Fe2Sn (P-3m1)

This crystal was derived from Fe2Al (P-3m1) by replacing Al by Sn.

Method
Structure relaxed by r2SCAN in our DFT code. Also run on that structure: LDA+SOC (VASP). Relaxed separately: the hybrid HSE06 (our DFT code) and PBEsol (our DFT code).

Computing times, on virtual CPUs of a shared AMD EPYC server
Method | k-points | One run
r2SCAN (our DFT code) | 11×11×14 | 60 s on 1 CPU
r2SCAN (VASP) | 11×11×14 | not given
PBEsol (our DFT code) | 11×11×14 | 36 s on 1 CPU
LDA+SOC (VASP) | 11×11×14 | not given
revTPSS (VASP) | 11×11×14 | not given
rMGGAC (VASP) | 11×11×14 | not given
HSE06 (our DFT code) | 9×9×11 | 30 s on 8 CPUs
PBEsol+DMFT (w2dynamics) | 20×16×16 | not given
One run is the wall time to compute the 3-atom cell from scratch, at fixed geometry with those k-points, plus any analysis of its bands, orbitals and charges, which differs between methods. DMFT's k-points and times are for primitive cells, which can have fewer atoms, and one run covers its bands and all the iterations of its loop.

r2SCAN tends to overstate a metal's moments. HSE06 tends to make a metal's bands too wide and its moments too large, so a GGA is often nearer to measurement. The density of states is a broadened average over interpolated bands, and can be 20% or more from the value at the Fermi level itself. Bulk Fe2Sn was computed with parallel spins. At its relaxed geometry under PBEsol, the lower of two antiparallel starts ends about 70 meV per magnetic atom higher, and no other order was tried.

Structure
data_Fe2Sn
_symmetry_space_group_name_H-M 'P-3m1'
_symmetry_Int_Tables_number 164
_cell_length_a 4.26
_cell_length_b 4.26
_cell_length_c 2.865
_cell_angle_alpha 90
_cell_angle_beta 90
_cell_angle_gamma 120
loop_
_atom_site_label
_atom_site_fract_x
_atom_site_fract_y
_atom_site_fract_z
Sn1 0 0 0
Fe1 0.3333 0.6667 0.3879

Properties
Property | r2SCAN | HSE06 | PBEsol | LDA+SOC
Formation energy (eV/atom) | 0.232 | 0.141 | 0.190 | n/a
Spin moment per atom (μB) | 1.76 | 1.93 | 1.51 | 1.51
Volume per atom (Å³) | 15.01 | 15.69 | 14.22 | n/a
Bulk modulus (GPa) | 118 | 100 | 141 | n/a
Density of states at E_F (states/eV per atom) | 0.46 | 0.26 | 0.73 | 0.85
Shear modulus (GPa) | 41 | 37 | 34 | n/a
Debye temperature from elasticity (K) | 296 | 285 | 271 | n/a
Highest phonon at Γ (cm⁻¹) | n/a | 227 | 237 | n/a

It has no band gap in r2SCAN, and the states at the Fermi level are mainly Fe d. It has none in HSE06 either. Dynamical mean-field theory (PBEsol+DMFT in w2dynamics; U = 6.6 eV and J = 0.82 eV on Fe d) describes the paramagnet at 600 K. Such results depend on U and J. The paramagnet is a bad metal, in which d electrons of Fe scatter too strongly to form quasiparticles, so it has no mass enhancement. It has unscreened d moments of up to 2.1 μB.

Stability
At 0 K, PBEsol finds no imaginary vibration at the zone centre. In r2SCAN it is unstable against its elements.